Relaxed structures: CaAg2PbSSe3

Hydrostatic pressure was applied to CaAg2PbSSe3. The atoms and the lattice relaxed at each pressure.

CaAg2PbSSe3 (P1), at 0.5 GPa, relaxed in PBEsol (VASP):
8
Lattice="5.8801 0.2634 0.2649 -2.0981 5.7892 0.1752 -2.0464 -2.4741 5.3604" pbc="T T T"
Pb 0.924 3.598 1.115
S 3.682 3.684 1.118
Se 2.203 0.56 1.281
Ag -1.817 1.575 2.372
Se 0.126 2.707 3.751
Se -1.53 -0.393 3.946
Ca 1.382 -0.232 4.084
Ag -3.895 3.123 5.216

CaAg2PbSSe3 (P1), at 1 GPa, relaxed in PBEsol (VASP):
8
Lattice="5.8547 0.2529 0.2937 -2.1001 5.8082 0.16 -2.0023 -2.4809 5.2956" pbc="T T T"
Pb 0.911 3.625 1.086
S 3.663 3.693 1.14
Se 2.198 0.563 1.28
Ag -1.806 1.583 2.346
Se 0.142 2.706 3.71
Se -1.493 -0.408 3.88
Ca 1.406 -0.257 4.065
Ag -3.856 3.135 5.143

CaAg2PbSSe3 (P1), at 1.5 GPa, relaxed in PBEsol (VASP):
8
Lattice="5.8298 0.2626 0.3104 -2.0813 5.7925 0.1385 -1.9791 -2.4957 5.2664" pbc="T T T"
Pb 0.909 3.615 1.068
S 3.656 3.698 1.151
Se 2.194 0.566 1.276
Ag -1.792 1.572 2.328
Se 0.158 2.686 3.686
Se -1.466 -0.433 3.837
Ca 1.421 -0.266 4.052
Ag -3.82 3.11 5.099

CaAg2PbSSe3 (P1), at 2 GPa, relaxed in PBEsol (VASP):
8
Lattice="5.8047 0.2725 0.3227 -2.0617 5.7754 0.1175 -1.9607 -2.5104 5.2462" pbc="T T T"
Pb 0.907 3.601 1.05
S 3.649 3.699 1.155
Se 2.188 0.567 1.274
Ag -1.781 1.561 2.316
Se 0.172 2.666 3.665
Se -1.441 -0.456 3.801
Ca 1.432 -0.272 4.04
Ag -3.79 3.084 5.066
